Relaxed structures: Pt2Cu3

One point defect at a time was put into Pt2Cu3: Cu vacancy (site 1 of 2); Pt vacancy; B interstitial. The perfect cell has 30 atoms. Its lattice was held, and the atoms relaxed.

Pt2Cu3 (C2/m), relaxed in PBEsol:
{"group": "C2/m", "cell": {"a": 8.228, "b": 3.769, "c": 5.826, "beta": 134.12}, "sites": [["Cu", "2a", 0, 0, 0], ["Cu", "4i", 0.1984, 0, 0.5967], ["Pt", "4i", 0.0933, 0.5, 0.7985]]}

Pt2Cu3 (C2/m), relaxed in r2SCAN+D3(BJ)-ATM:
{"group": "C2/m", "cell": {"a": 8.244, "b": 3.783, "c": 5.843, "beta": 134.11}, "sites": [["Cu", "2a", 0, 0, 0], ["Cu", "4i", 0.1982, 0, 0.5968], ["Pt", "4i", 0.0922, 0.5, 0.7982]]}

A neutral Cu vacancy (site 1 of 2) in Pt2Cu3 (C2/m), 30-atom cell, relaxed in r2SCAN:
{"group": "C2/m", "cell": {"a": 8.411, "b": 11.372, "c": 8.264, "beta": 90.73}, "sites": [["Cu", "2d", 0, 0.5, 0.5], ["Cu", "4g", 0, 0.3323, 0], ["Cu", "4h", 0, 0.1663, 0.5], ["Cu", "4i", 0.1995, 0, 0.4006], ["Cu", "4i", 0.2048, 0.5, 0.9007], ["Cu", "8j", 0.1996, 0.3324, 0.3982], ["Cu", "8j", 0.2025, 0.1665, 0.9004], ["Pt", "4i", 0.1006, 0.5, 0.1923], ["Pt", "4i", 0.1019, 0, 0.697], ["Pt", "8j", 0.0977, 0.1639, 0.1905], ["Pt", "8j", 0.103, 0.3333, 0.6945]]}

A neutral Cu vacancy (site 1 of 2) in Pt2Cu3 (C2/m), 30-atom cell, relaxed in PBEsol:
{"group": "C2/m", "cell": {"a": 8.365, "b": 11.308, "c": 8.228, "beta": 90.8}, "sites": [["Cu", "2d", 0, 0.5, 0.5], ["Cu", "4g", 0, 0.3323, 0], ["Cu", "4h", 0, 0.1662, 0.5], ["Cu", "4i", 0.1996, 0, 0.4009], ["Cu", "4i", 0.2052, 0.5, 0.9015], ["Cu", "8j", 0.1995, 0.3323, 0.3987], ["Cu", "8j", 0.2032, 0.1665, 0.9007], ["Pt", "4i", 0.0997, 0.5, 0.1934], ["Pt", "4i", 0.1023, 0, 0.6981], ["Pt", "8j", 0.0971, 0.1636, 0.1909], ["Pt", "8j", 0.1031, 0.3332, 0.6955]]}

A neutral Pt vacancy in Pt2Cu3 (C2/m), 30-atom cell, relaxed in r2SCAN:
29
Lattice="0.055 5.6858 4.2053 0.055 -5.6858 4.2053 8.2639 0 -0.0034" pbc="T T T"
Cu 0.042 0 0.037
Cu 0.879 -1.877 1.688
Cu 4.922 0 1.681
Cu 0.879 1.877 1.688
Cu 3.319 -1.887 2.495
Cu 7.488 0 2.508
Cu 3.319 1.887 2.495
Pt 5.759 -1.89 3.349
Pt 1.684 0 3.287
Pt 5.759 1.89 3.349
Pt 1.667 -3.847 3.388
Pt 1.667 3.847 3.388
Cu 4.164 -3.829 4.235
Cu 0.067 -1.898 4.187
Cu 4.166 0 4.191
Cu 0.067 1.898 4.187
Cu 4.164 3.829 4.235
Pt 6.74 -3.791 5.049
Pt 2.59 -1.922 5.045
Pt 2.59 1.922 5.045
Pt 6.74 3.791 5.049
Pt 6.734 0 5.056
Cu 5.027 -1.897 5.901
Cu 0.925 0 5.887
Cu 5.027 1.897 5.901
Cu 7.53 -1.889 6.719
Cu 3.375 0 6.734
Cu 7.53 1.889 6.719
Pt 5.795 0 7.571

A neutral Pt vacancy in Pt2Cu3 (C2/m), 30-atom cell, relaxed in PBEsol:
29
Lattice="0.0576 5.6538 4.1823 0.0576 -5.6538 4.1823 8.2278 0 0.002" pbc="T T T"
Cu 0.043 0 0.041
Cu 0.873 -1.871 1.681
Cu 4.897 0 1.676
Cu 0.873 1.871 1.681
Cu 3.307 -1.878 2.48
Cu 7.455 0 2.499
Cu 3.307 1.878 2.48
Pt 5.74 -1.881 3.338
Pt 1.681 0 3.271
Pt 5.74 1.881 3.338
Pt 1.669 -3.826 3.371
Pt 1.669 3.826 3.371
Cu 4.147 -3.809 4.213
Cu 0.069 -1.889 4.164
Cu 4.151 0 4.172
Cu 0.069 1.889 4.164
Cu 4.147 3.809 4.213
Pt 6.705 -3.77 5.026
Pt 2.577 -1.908 5.016
Pt 6.702 0 5.03
Pt 2.577 1.908 5.016
Pt 6.705 3.77 5.026
Cu 5.006 -1.886 5.874
Cu 0.922 0 5.855
Cu 5.006 1.886 5.874
Cu 7.506 -1.879 6.685
Cu 3.373 0 6.701
Cu 7.506 1.879 6.685
Pt 5.791 0 7.533

A neutral B interstitial in Pt2Cu3 (C2/m), 30-atom cell, relaxed in r2SCAN:
31
Lattice="0.055 5.6858 4.2053 0.055 -5.6858 4.2053 8.2639 0 -0.0034" pbc="T T T"
Pt 2.513 0 0.785
Cu 0.828 -1.908 1.684
Cu 5.015 0 1.667
Cu 0.828 1.908 1.684
Cu 3.356 -2.003 2.487
Cu 7.402 0 2.457
Cu 3.356 2.003 2.487
B 3.245 0 2.638
Pt 1.635 -3.781 3.349
Pt 1.635 3.781 3.349
Pt 5.793 -1.908 3.362
Pt 1.427 0 3.441
Pt 5.793 1.908 3.362
Cu 4.194 -3.793 4.169
Cu 8.303 -1.966 4.224
Cu 8.303 1.966 4.224
Cu 4.194 3.793 4.169
Cu 4.306 0 4.328
Pt 6.716 -3.803 5.043
Pt 2.622 -1.888 5.042
Pt 6.833 0 5.028
Pt 2.622 1.888 5.042
Pt 6.716 3.803 5.043
Cu 5.079 -1.891 5.89
Cu 5.079 1.891 5.89
Cu 0.937 0 5.967
Cu 7.525 -1.898 6.709
Cu 3.406 0 6.704
Cu 7.525 1.898 6.709
Pt 5.839 0 7.523
Cu 8.359 0 8.399

A neutral B interstitial in Pt2Cu3 (C2/m), 30-atom cell, relaxed in PBEsol:
31
Lattice="0.0576 5.6538 4.1823 0.0576 -5.6538 4.1823 8.2278 0 0.002" pbc="T T T"
Pt 2.498 0 0.794
Cu 0.823 -1.9 1.677
Cu 4.999 0 1.651
Cu 0.823 1.9 1.677
Cu 7.376 0 2.442
Cu 3.338 -1.994 2.469
Cu 3.338 1.994 2.469
B 3.26 0 2.643
Pt 1.636 -3.762 3.334
Pt 5.767 -1.89 3.345
Pt 5.767 1.89 3.345
Pt 1.636 3.762 3.334
Pt 1.429 0 3.418
Cu 4.177 -3.772 4.152
Cu 8.268 -1.954 4.2
Cu 8.268 1.954 4.2
Cu 4.177 3.772 4.152
Cu 4.294 0 4.332
Pt 6.685 -3.777 5.014
Pt 2.606 -1.871 5.01
Pt 6.804 0 5.002
Pt 2.606 1.871 5.01
Pt 6.685 3.777 5.014
Cu 5.057 -1.883 5.865
Cu 0.932 0 5.933
Cu 5.057 1.883 5.865
Cu 7.499 -1.889 6.674
Cu 3.394 0 6.682
Cu 7.499 1.889 6.674
Pt 5.826 0 7.484
Cu 8.329 0 8.36

A neutral B interstitial in Pt2Cu3 (C2/m), 30-atom cell, relaxed in r2SCAN+D3(BJ)-ATM:
31
Lattice="0.0559 5.6739 4.195 0.0559 -5.6739 4.195 8.2436 0 -0.0014" pbc="T T T"
Pt 2.506 0 0.787
Cu 0.826 -1.905 1.681
Cu 5.004 0 1.662
Cu 0.826 1.905 1.681
Cu 3.348 -1.999 2.478
Cu 7.385 0 2.451
Cu 3.348 1.999 2.478
B 3.244 0 2.638
Pt 1.633 -3.773 3.341
Pt 1.633 3.773 3.341
Pt 5.777 -1.902 3.355
Pt 1.423 0 3.432
Pt 5.777 1.902 3.355
Cu 4.184 -3.785 4.16
Cu 8.283 -1.963 4.214
Cu 8.283 1.963 4.214
Cu 4.184 3.785 4.16
Cu 4.299 0 4.325
Pt 6.701 -3.794 5.032
Pt 2.616 -1.883 5.028
Pt 6.82 0 5.016
Pt 2.616 1.883 5.028
Pt 6.701 3.794 5.032
Cu 5.067 -1.888 5.878
Cu 5.067 1.888 5.878
Cu 0.936 0 5.953
Cu 7.509 -1.895 6.694
Cu 3.399 0 6.69
Cu 7.509 1.895 6.694
Pt 5.826 0 7.506
Cu 8.34 0 8.381
